Monoclinic AlBiSe2 from first principles

AlBiSe2 was built from AlBiS2 (C2/c) by replacing S by Se.

We optimised the atoms and lattice with plane-wave r2SCAN in our DFT code, keeping the symmetry. For comparison we relaxed it with PBEsol (our DFT code) and the machine-learned potential MACE-MPA-0.

Computing times, on virtual CPUs of a shared AMD EPYC server
Method | k-points | One run
r2SCAN (our DFT code) | 10×6×10 | 91 s on 2 CPUs
PBEsol (our DFT code) | 10×6×10 | 1.8 min on 1 CPU
SCAN+rVV10 (VASP) | 10×6×10 | not given
r2SCAN (our DFT code, second run) | 10×6×10 | 65 s on 2 CPUs
HSE06 (our DFT code) | 8×5×8 | 55 s on 8 CPUs
MACE-MPA-0 | n/a | under 1 s on 1 CPU
One run is the wall time to compute the 8-atom cell from scratch, at fixed geometry with those k-points, plus any analysis of its bands, orbitals and charges, which differs between methods.

A machine-learned potential finds that this structure, once disturbed, distorts and gains at least 6 meV per atom. The density of states is a broadened average over interpolated bands, and can be 20% or more from the value at the Fermi level itself.

Monoclinic, C2/c (No. 15), with a = 17.320 Å, b = 3.682 Å, c = 6.370 Å, β = 97.1°
Al 4c (1/4, 1/4, 0)
Se 8f (0.1689, 0.244, 0.306)
Bi 4e (0, 0.192, 1/4)

Formation energy (eV/atom): r2SCAN gives −0.672, PBEsol gives −0.594, MACE-MPA-0 gives −0.588
Volume per atom (Å³): r2SCAN gives 25.20, PBEsol gives 24.67, MACE-MPA-0 gives 25.71
Bulk modulus (GPa): PBEsol gives 63, MACE-MPA-0 gives 60
Density of states within 0.4 eV of E_F (states/eV per atom): r2SCAN gives 0.12, PBEsol gives 0.14
Shear modulus (GPa): PBEsol gives 21, MACE-MPA-0 gives 15
Debye temperature from elasticity (K): PBEsol gives 205, MACE-MPA-0 gives 175

It has no band gap in r2SCAN, and the states at the Fermi level are mainly Bi p. It has none in HSE06 either.

At 0 K, PBEsol finds no imaginary vibration at the zone centre, though MACE-MPA-0 finds it unstable, with imaginary vibration in a supercell of 32 atoms (down to 54i cm⁻¹).